Relaxed structures: Ge11Si

Biaxial strain was applied to Ge11Si in the (010) plane. Positive strain is tensile. Indices refer to the conventional cell of the ordered crystal (Cm). On the cubic axes of the simpler crystal in which Si and Ge aren't told apart, (010) is of the type {110}. The atoms and the rest of the lattice relaxed, so that the only stress is the imposed one.

Ge11Si (Cm), relaxed in PBEsol (GPAW):
{"group": "Cm", "cell": {"a": 17.391, "b": 4.013, "c": 8.025, "beta": 103.34}, "sites": [["Ge", "2a", 0.0001, 0, 0.5], ["Ge", "2a", 0.0806, 0.5, 0.0406], ["Ge", "2a", 0.0836, 0.5, 0.5415], ["Ge", "2a", 0.1658, 0.5, 0.8343], ["Ge", "2a", 0.1666, 0.5, 0.3318], ["Ge", "2a", 0.2494, 0, 0.8756], ["Ge", "2a", 0.2506, 0, 0.3744], ["Ge", "2a", 0.3335, 0, 0.668], ["Ge", "2a", 0.3342, 0, 0.1658], ["Ge", "2a", 0.4177, 0.5, 0.7125], ["Ge", "2a", 0.4181, 0.5, 0.2055], ["Si", "2a", 0.4999, 0.5, 0]]}

Ge11Si (Cm), -1% biaxial strain in the (010) plane, relaxed in PBEsol (GPAW):
{"group": "Cm", "cell": {"a": 17.215, "b": 4.033, "c": 7.944, "beta": 103.32}, "sites": [["Ge", "2a", 0.0004, 0, 0.5002], ["Ge", "2a", 0.0802, 0.5, 0.0404], ["Ge", "2a", 0.0833, 0.5, 0.5414], ["Ge", "2a", 0.1661, 0.5, 0.8345], ["Ge", "2a", 0.1669, 0.5, 0.3319], ["Ge", "2a", 0.249, 0, 0.8755], ["Ge", "2a", 0.2503, 0, 0.3742], ["Ge", "2a", 0.3338, 0, 0.6682], ["Ge", "2a", 0.3347, 0, 0.166], ["Ge", "2a", 0.4173, 0.5, 0.7123], ["Ge", "2a", 0.4177, 0.5, 0.2053], ["Si", "2a", 0.0003, 0, 0.0001]]}

Ge11Si (Cm), -0.5% biaxial strain in the (010) plane, relaxed in PBEsol (GPAW):
{"group": "Cm", "cell": {"a": 17.302, "b": 4.023, "c": 7.984, "beta": 103.32}, "sites": [["Ge", "2a", 0.0002, 0, 0.5001], ["Ge", "2a", 0.0804, 0.5, 0.0405], ["Ge", "2a", 0.0835, 0.5, 0.5415], ["Ge", "2a", 0.1659, 0.5, 0.8344], ["Ge", "2a", 0.1667, 0.5, 0.3318], ["Ge", "2a", 0.2492, 0, 0.8755], ["Ge", "2a", 0.2505, 0, 0.3743], ["Ge", "2a", 0.3336, 0, 0.6681], ["Ge", "2a", 0.3344, 0, 0.1659], ["Ge", "2a", 0.4175, 0.5, 0.7124], ["Ge", "2a", 0.4179, 0.5, 0.2054], ["Si", "2a", 0.0001, 0, 0.0001]]}

Ge11Si (Cm), +0.5% biaxial strain in the (010) plane, relaxed in PBEsol (GPAW):
{"group": "Cm", "cell": {"a": 17.476, "b": 4.004, "c": 8.065, "beta": 103.32}, "sites": [["Ge", "2a", 0.0808, 0.5, 0.0407], ["Ge", "2a", 0.0838, 0.5, 0.5416], ["Ge", "2a", 0.1656, 0.5, 0.8342], ["Ge", "2a", 0.1664, 0.5, 0.3318], ["Ge", "2a", 0.2495, 0, 0.8757], ["Ge", "2a", 0.2508, 0, 0.3745], ["Ge", "2a", 0.3333, 0, 0.6679], ["Ge", "2a", 0.3341, 0, 0.1657], ["Ge", "2a", 0.4179, 0.5, 0.7126], ["Ge", "2a", 0.4182, 0.5, 0.2055], ["Ge", "2a", 0.4999, 0.5, 0.4999], ["Si", "2a", 0.4998, 0.5, 0.9999]]}

Ge11Si (Cm), +1% biaxial strain in the (010) plane, relaxed in PBEsol (GPAW):
{"group": "Cm", "cell": {"a": 17.563, "b": 3.996, "c": 8.105, "beta": 103.32}, "sites": [["Ge", "2a", 0.081, 0.5, 0.0407], ["Ge", "2a", 0.084, 0.5, 0.5418], ["Ge", "2a", 0.1654, 0.5, 0.834], ["Ge", "2a", 0.1662, 0.5, 0.3317], ["Ge", "2a", 0.2497, 0, 0.8758], ["Ge", "2a", 0.251, 0, 0.3746], ["Ge", "2a", 0.3332, 0, 0.6679], ["Ge", "2a", 0.3339, 0, 0.1656], ["Ge", "2a", 0.418, 0.5, 0.7126], ["Ge", "2a", 0.4184, 0.5, 0.2056], ["Ge", "2a", 0.4997, 0.5, 0.4998], ["Si", "2a", 0.4996, 0.5, 0.9999]]}

Ge11Si (Cm), +1% biaxial strain in the (010) plane, other dimensions held, relaxed in PBEsol (GPAW):
{"group": "Cm", "cell": {"a": 17.563, "b": 4.013, "c": 8.105, "beta": 103.32}, "sites": [["Ge", "2a", 0.0002, 0, 0.5002], ["Ge", "2a", 0.0817, 0, 0.7944], ["Ge", "2a", 0.082, 0, 0.2874], ["Ge", "2a", 0.166, 0.5, 0.8343], ["Ge", "2a", 0.1668, 0.5, 0.3321], ["Ge", "2a", 0.2491, 0.5, 0.6255], ["Ge", "2a", 0.2504, 0.5, 0.1243], ["Ge", "2a", 0.3337, 0, 0.6682], ["Ge", "2a", 0.3345, 0, 0.1659], ["Ge", "2a", 0.4161, 0, 0.4583], ["Ge", "2a", 0.4191, 0, 0.9593], ["Si", "2a", 0.0003, 0, 0.0001]]}
